Computed properties of Ge2As2O (Cc)

This crystal was derived from Ge2N2O (Cc) by replacing N by As.

How was it computed?
The geometry is from PBEsol (Quantum ESPRESSO, 90 Ry cutoff) under symmetry constraints. Single-point runs followed with the hybrid HSE06@PBE (GPAW). Values from the machine-learned potential SevenNet-l3i5 follow a separate relaxation.

Computing times, on virtual CPUs of a shared server
Method | k-points | One run
PBEsol (Quantum ESPRESSO) | 5×5×5 | 2.9 min on 16 CPUs
HSE06@PBE (GPAW) | 3×3×3 | not given
SevenNet-l3i5 | n/a | under 1 s on 1 CPU
One run is the wall time to compute the 10-atom cell from scratch, at fixed geometry with those k-points, plus any analysis of its bands, orbitals and charges, which differs between methods.

Where are the atoms?
The crystal is monoclinic (Cc). Its primitive cell in JSON:
{"lattice_angstrom": [[-3.031, -2.9607, 4.6881], [3.031, -2.9607, 4.6881], [0.0, 7.2532, 0.4045]], "species": ["As", "As", "As", "As", "O", "O", "Ge", "Ge", "Ge", "Ge"], "fractional": [[0.2609, 0.389, 0.5139], [0.389, 0.2609, 0.0139], [0.5363, 0.802, 0.5016], [0.802, 0.5363, 0.0016], [0.883, 0.0584, 0.4562], [0.0584, 0.883, 0.9562], [0.5946, 0.3507, 0.3956], [0.3507, 0.5946, 0.8956], [0.8753, 0.75, 0.3827], [0.75, 0.8753, 0.8827]]}

What does the calculation predict?
Band gap (eV): PBEsol gives 0.74, HSE06@PBE gives 1.26
Formation energy (eV/atom): PBEsol gives −0.357, SevenNet-l3i5 gives −0.353
Volume per atom (Å³): PBEsol gives 21.34, SevenNet-l3i5 gives 23.25
Bulk modulus (GPa): SevenNet-l3i5 gives 25

In PBEsol the gap is indirect; the valence edge is mainly As p and Ge p; the conduction edge is mainly As p and Ge s. LDA in the program VASP has no result, as its relaxation didn't settle in 14 steps. TASK in the program GPAW has no result, as it didn't converge within the allowed steps.

What is known of its stability?
At 0 K, SevenNet-l3i5 finds no imaginary vibration in a supercell of 80 atoms.